Relaxed structures: CoFe2O4

In CoFe2O4, a fraction x of the Co atoms was replaced by Mn. Every composition used one cell of 14 atoms with 2 of these sites, and the atoms and the lattice relaxed.

MnCoFe4O8 (F-43m), spin-polarized, relaxed in PBEsol (VASP):
{"group": "F-43m", "cell": {"a": 8.078}, "sites": [["Co", "4b", 0, 0, 0.5], ["Fe", "16e", 0.1259, 0.1259, 0.1259], ["Mn", "4d", 0.25, 0.25, 0.75], ["O", "16e", 0.112, 0.112, 0.888], ["O", "16e", 0.1359, 0.1359, 0.3641]]}

MnFe2O4 (Fd-3m), spin-polarized, relaxed in PBEsol (VASP):
{"group": "Fd-3m", "origin": 2, "cell": {"a": 8.135}, "sites": [["Fe", "16c", 0, 0, 0], ["Mn", "8b", 0.125, 0.125, 0.625], ["O", "32e", 0.0129, 0.0129, 0.2371]]}
